Crystal record: P4Ta2O11 (P-1)

P4Ta2O11 was built from Bi4Ta2O11 (P-1) by replacing Bi by Sb, then replacing Sb by P.

Method
Structure relaxed by r2SCAN in the program VASP. Also run on that structure: G0W0@r2SCAN (VASP).

Computing times, on virtual CPUs of a shared Intel Xeon server
Method | k-points | One run
r2SCAN (VASP) | 3×3×2 | 4.6 min on 12 CPUs
mBJ (VASP) | 3×3×2 | 11 min on 6 CPUs
HSE06 (VASP) | 2×2×1 | 7.5 min on 16 CPUs
HSE12s (VASP) | 2×2×1 | 8.9 min on 16 CPUs
G0W0@r2SCAN (VASP) | 2×2×1 | 25 min on 16 CPUs
One run is the wall time to compute the 34-atom cell from scratch, at fixed geometry with those k-points, plus any analysis of its bands, orbitals and charges, which differs between methods.

An atom moved by 0.9 Å as the cell relaxed, so its bonds may not be those that it was built with. The G0W0@r2SCAN gap is rough, as its basis and k-mesh aren't fully converged. The formation energy's elemental references include orthorhombic P.

Properties
Band gap (eV): r2SCAN gives 2.57, G0W0@r2SCAN gives 4.38
Formation energy (eV/atom): r2SCAN gives −2.222
Volume per atom (Å³): r2SCAN gives 15.14

In r2SCAN the gap is nearly direct; the valence edge is mainly O p and P p; the conduction edge is mainly Ta d. The machine-learned potential SevenNet-l3i5 has no result, as it relaxes the crystal to another structure.

Structure
Triclinic, P-1 (No. 2), with a = 7.273 Å, b = 7.279 Å, c = 9.858 Å, α = 98.2°, β = 91.7°, γ = 94.1°
O 2i (0.944, 0.001, 0.151), 2i (0.021, 0.640, 0.831), 2i (0.195, 0.290, 0.351), 2i (0.197, 0.611, 0.292), 2i (0.286, 0.193, 0.727), 2i (0.717, 0.157, 0.253), 2i (0.617, 0.045, 0.734), 2i (0.405, 0.251, 0.108), 2i (0.464, 0.602, 0.091), 2i (0.535, 0.478, 0.332), 2i (0.526, 0.199, 0.495)
Ta 2i (0.440, 0.220, 0.310), 2i (0.454, 0.719, 0.315)
P 2i (0.147, 0.019, 0.698), 2i (0.058, 0.450, 0.330), 2i (0.842, 0.184, 0.109), 2i (0.351, 0.391, 0.012)